Relaxed structures: Nb

In pure Nb, every Nb atom was replaced by Ti, Fe or Mo. Each began in the structure of Nb, and the atoms and the lattice relaxed within its symmetry.

Ti (Im-3m), unstable to distortion according to a learned potential, relaxed in PBE (VASP):
{"group": "Im-3m", "cell": {"a": 3.25}, "sites": [["Ti", "2a", 0, 0, 0]]}
